Relaxed structures: BaMnCO3F2

In BaMnCO3F2, one Ba atom in 6 was replaced by K or Sr. All runs used one cell of 48 atoms, in which the atoms and the lattice relaxed.

K substituting for Ba in BaMnCO3F2 (P63/m), 1 in 6, spin-polarized, relaxed in r2SCAN:
{"group": "P-3", "cell": {"a": 8.523, "c": 9.784}, "sites": [["Ba", "1b", 0, 0, 0.5], ["Ba", "2d", "1/3", "2/3", 0.5005], ["Ba", "2d", "1/3", "2/3", 0.9994], ["C", "6g", 0.0003, 0.3353, 0.747], ["F", "6g", 0.0003, 0.3424, 0.0467], ["F", "6g", 0.0027, 0.3349, 0.4526], ["K", "1a", 0, 0, 0], ["Mn", "6g", 0.0015, 0.3296, 0.2474], ["O", "6g", 0.0436, 0.2116, 0.7441], ["O", "6g", 0.1235, 0.5033, 0.7477], ["O", "6g", 0.1678, 0.709, 0.2512]]}

K substituting for Ba in BaMnCO3F2 (P63/m), 1 in 6, spin-polarized, relaxed in PBEsol:
{"group": "P-3", "cell": {"a": 8.496, "c": 9.697}, "sites": [["Ba", "1b", 0, 0, 0.5], ["Ba", "2d", "1/3", "2/3", 0.5004], ["Ba", "2d", "1/3", "2/3", 0.9994], ["C", "6g", 0.001, 0.3355, 0.7462], ["F", "6g", 0.0003, 0.3437, 0.0465], ["F", "6g", 0.0044, 0.3362, 0.4544], ["K", "1a", 0, 0, 0], ["Mn", "6g", 0.0017, 0.3307, 0.2481], ["O", "6g", 0.0471, 0.2128, 0.7432], ["O", "6g", 0.1232, 0.5052, 0.7469], ["O", "6g", 0.1688, 0.7114, 0.2514]]}

K substituting for Ba in BaMnCO3F2 (P63/m), 1 in 6, spin-polarized, relaxed in r2SCAN+rVV10:
{"group": "P-3", "cell": {"a": 8.484, "c": 9.648}, "sites": [["Ba", "1b", 0, 0, 0.5], ["Ba", "2d", "1/3", "2/3", 0.0004], ["Ba", "2d", "1/3", "2/3", 0.4994], ["C", "6g", 0.0001, 0.3353, 0.7478], ["F", "6g", 0.0002, 0.3413, 0.0435], ["F", "6g", 0.0023, 0.6678, 0.5456], ["K", "1a", 0, 0, 0], ["Mn", "6g", 0.0013, 0.6724, 0.7534], ["O", "6g", 0.0418, 0.8321, 0.2546], ["O", "6g", 0.1247, 0.6213, 0.2518], ["O", "6g", 0.1684, 0.4606, 0.7493]]}

Sr substituting for Ba in BaMnCO3F2 (P63/m), 1 in 6, spin-polarized, relaxed in r2SCAN:
{"group": "P-3", "cell": {"a": 8.485, "c": 9.756}, "sites": [["Ba", "1b", 0, 0, 0.5], ["Ba", "2d", "1/3", "2/3", 0.5004], ["Ba", "2d", "1/3", "2/3", 0.9995], ["C", "6g", 0.0015, 0.333, 0.7532], ["F", "6g", 0.0002, 0.3273, 0.0393], ["F", "6g", 0.0028, 0.3336, 0.457], ["Mn", "6g", 0.0016, 0.3329, 0.2477], ["O", "6g", 0.0378, 0.8339, 0.2443], ["O", "6g", 0.126, 0.6273, 0.2478], ["O", "6g", 0.1684, 0.4604, 0.7511], ["Sr", "1a", 0, 0, 0]]}

Sr substituting for Ba in BaMnCO3F2 (P63/m), 1 in 6, spin-polarized, relaxed in PBEsol:
{"group": "P-3", "cell": {"a": 8.453, "c": 9.661}, "sites": [["Ba", "1b", 0, 0, 0.5], ["Ba", "2d", "1/3", "2/3", 0.0005], ["Ba", "2d", "1/3", "2/3", 0.4995], ["C", "6g", 0.0014, 0.6684, 0.2469], ["F", "6g", 0.0004, 0.6724, 0.9621], ["F", "6g", 0.0035, 0.6695, 0.5413], ["Mn", "6g", 0.0016, 0.6684, 0.7521], ["O", "6g", 0.0414, 0.2053, 0.7556], ["O", "6g", 0.1248, 0.5008, 0.7521], ["O", "6g", 0.1704, 0.7113, 0.249], ["Sr", "1a", 0, 0, 0]]}

Sr substituting for Ba in BaMnCO3F2 (P63/m), 1 in 6, spin-polarized, relaxed in r2SCAN+rVV10:
{"group": "P-3", "cell": {"a": 8.448, "c": 9.641}, "sites": [["Ba", "1b", 0, 0, 0.5], ["Ba", "2d", "1/3", "2/3", 0.5002], ["Ba", "2d", "1/3", "2/3", 0.9996], ["C", "6g", 0.0014, 0.3328, 0.7531], ["F", "6g", 0.0001, 0.3274, 0.0375], ["F", "6g", 0.0024, 0.3334, 0.4593], ["Mn", "6g", 0.0016, 0.333, 0.248], ["O", "6g", 0.037, 0.8344, 0.2441], ["O", "6g", 0.1275, 0.6285, 0.2482], ["O", "6g", 0.1685, 0.4616, 0.7509], ["Sr", "1a", 0, 0, 0]]}
